Crystal record: Hf2Sn (I4/mcm)

This crystal was built from Hf2Si (I4/mcm) by replacing Si by Sn.

How was it computed?
We optimised the atoms and lattice with plane-wave r2SCAN in VASP, keeping the symmetry. We then ran RPA@r2SCAN (VASP) on the result. For comparison we relaxed it with the hybrid HSE06 (VASP) and PBEsol (VASP).

Computing times, on virtual CPUs of a shared Intel Xeon server
Method | k-points | One run
r2SCAN (VASP) | 8×8×8 | not given
r2SCAN (GPAW) | 8×8×8 | 2.6 min on 8 CPUs
PBEsol (VASP) | 8×8×8 | not given
OFR2 (VASP) | 8×8×8 | not given
SCAN (VASP) | 8×8×8 | not given
HSE06 (VASP) | 6×6×6 | not given
RPA@r2SCAN (VASP) | n/a | not given
One run is the wall time to compute the 6-atom cell from scratch, at fixed geometry with those k-points, plus any analysis of its bands, orbitals and charges, which differs between methods. HSE06 (VASP) takes its exact exchange from every second k-point along each axis. The RPA's time for a cell covers about twenty starts of its program, on the primitive cell and several k-meshes, which count as one run.

The RPA's numerical error is about 5 meV per atom in a crystal with a clear gap and 15 in one without, or at times three times that, so it doesn't resolve smaller differences. HSE06 tends to make a metal's bands too wide and its moments too large, so a GGA is often nearer to measurement. The density of states is a broadened average over interpolated bands, and can be 20% or more from the value at the Fermi level itself.

Where are the atoms?
{"space_group": "I4/mcm (No. 140)", "abc_angstrom": [6.872, 6.872, 5.585], "angles": [90, 90, 90], "sites": [["Sn", "4a", 0, 0, 0.25], ["Hf", "8h", 0.3506, 0.1494, 0]]}

What does the calculation predict?
Property | Method and value
Formation energy (eV/atom) | r2SCAN gives −0.331, HSE06 gives −0.369, PBEsol gives −0.347, RPA@r2SCAN gives −0.319
Volume per atom (Å³) | r2SCAN gives 21.98, HSE06 gives 21.89, PBEsol gives 21.52
Density of states at E_F (states/eV per atom) | r2SCAN gives 0.31, HSE06 gives 0.21, PBEsol gives 0.34

It has no band gap in r2SCAN, and the states at the Fermi level are mainly Hf d. It has none in HSE06 either. With 11×11×11 k-points in place of 8×8×8, r2SCAN gives a density of states at E_F of 0.35 states/eV per atom.

What is known of its stability?
At 0 K, the machine-learned potential PET-OMAD-S finds no imaginary vibration in a supercell of 48 atoms.